CuScSe2 (I-42d)

CuScSe2 was derived from CuInSe2 (I-42d) by replacing In by Sc.

Method
PBE: plane-wave DFT (GPAW), gave the structure
PET-OMat-S: machine-learned potential, relaxed for itself
r2SCAN: meta-GGA DFT (VASP), at the PBE geometry

Computing times, on virtual CPUs of a shared server
Method | k-points | One run
PBE (GPAW) | 6×6×6 | 8 min on 2 CPUs
r2SCAN (VASP) | 6×6×6 | not given
PET-OMat-S | n/a | under 1 s on 1 CPU
One run is the wall time to compute the 8-atom cell from scratch, at fixed geometry with those k-points, plus any analysis of its bands, orbitals and charges, which differs between methods.

Structure
The crystal is tetragonal (I-42d). Its primitive cell in extended XYZ format, in Å:
8
Lattice="-2.885 2.885 5.9514 2.885 -2.885 5.9514 2.885 2.885 -5.9514" pbc="T T T"
Cu 0 0 0
Cu 0 2.885 2.976
Se 1.335 1.442 1.488
Se 1.549 1.442 7.439
Se -1.442 1.549 4.464
Se 4.327 1.335 -1.488
Sc 0 0 5.951
Sc 2.885 0 2.976

Sc has 4 Se at 2.59 Å; Cu has 4 Se at 2.47 Å.

Properties
Property | Method and value
Band gap (eV) | PBE gives 1.12, r2SCAN gives 1.28
Formation energy (eV/atom) | PBE gives −0.982, PET-OMat-S gives −0.970
Volume per atom (Å³) | PBE gives 24.77, PET-OMat-S gives 24.65
Bulk modulus (GPa) | PET-OMat-S gives 58
Harmonic-mean electron mass (m_e) | PBE gives 1.207

In PBE the gap is indirect; the valence edge is mainly Cu d and Se p; the conduction edge is mainly Sc d.

Stability
At 0 K, PET-OMat-S finds no imaginary vibration in a supercell of 64 atoms.